Crystal record: Ba2Ag (Amm2)

This crystal was modelled from Ba2Au (Amm2) by replacing Au by Ag.

Our DFT code relaxed the cell in r2SCAN, with our DFT code's soft PAW datasets, plane waves to 500 eV, Gaussian smearing of 0.1 eV. A copy was also relaxed with PBEsol (our DFT code).

Computing times, on virtual CPUs of a shared AMD EPYC server
Method | k-points | One run
r2SCAN (our DFT code) | 7×9×9 | 1.8 min on 1 CPU
r2SCAN (VASP) | 7×9×9 | not given
PBEsol (our DFT code) | 7×9×9 | 55 s on 1 CPU
LAK (VASP) | 7×9×9 | not given
MS-B86bl (VASP) | 7×9×9 | not given
HSE06 (our DFT code) | 6×7×7 | 1.8 min on 4 CPUs
HISS (our DFT code) | 6×7×7 | 2 min on 4 CPUs
One run is the wall time to compute the 3-atom cell from scratch, at fixed geometry with those k-points, plus any analysis of its bands, orbitals and charges, which differs between methods.

The plasma energy is the unscreened one, from the bands' slopes on the Fermi surface, which was sampled on a fine grid of its own, and not on the k-mesh. It is not the plasmon's energy, which is shifted by transitions between bands. Among metals that have been measured, Drude fits to optical data mostly come within 10% of such values for simple and noble metals. They are up to about 40% lower for transition metals and their compounds, and lower still for strongly correlated ones. The mean over directions is a root mean square. The product ρλ of resistivity and mean free path follows from the Fermi surface alone, which was sampled on a fine grid of its own, and not on the k-mesh. It assumes one mean free path λ for all electrons, and gives neither ρ nor λ by itself. The smaller it is, the less resistivity a thin film's or wire's surfaces add. As a guide to real films it is rough: among metals that have been measured, fits to resistivity against thickness match it for some, and are larger for most, at times tenfold. The mean over directions is a harmonic one.

Formation energy (eV/atom): r2SCAN gives −0.122, PBEsol gives −0.091
Volume per atom (Å³): r2SCAN gives 47.36, PBEsol gives 44.27
Drude plasma energy (mean over directions), in eV: r2SCAN gives 2.80, PBEsol gives 2.79
Resistivity times mean free path, ρλ (mean over directions), in 10⁻¹⁶ Ω m²: r2SCAN gives 27.5, PBEsol gives 26.0

It has no band gap in r2SCAN. It has none in HSE06 or HISS either. Local-orbital LDA in the program SIESTA has no result, as it relaxes the crystal to another structure.

At 0 K, the machine-learned potential PET-OMat-S finds a vibration that is very soft or unstable.

The crystal is orthorhombic (Amm2). Its primitive cell in JSON:
{"lattice_angstrom": [[5.1629, 0.0, 0.0], [0.0, 2.197, 6.2629], [0.0, -2.197, 6.2629]], "species": ["Ba", "Ba", "Ag"], "fractional": [[0.0, 0.9993, 0.9993], [0.5, 0.7399, 0.7399], [0.0, 0.2794, 0.2794]]}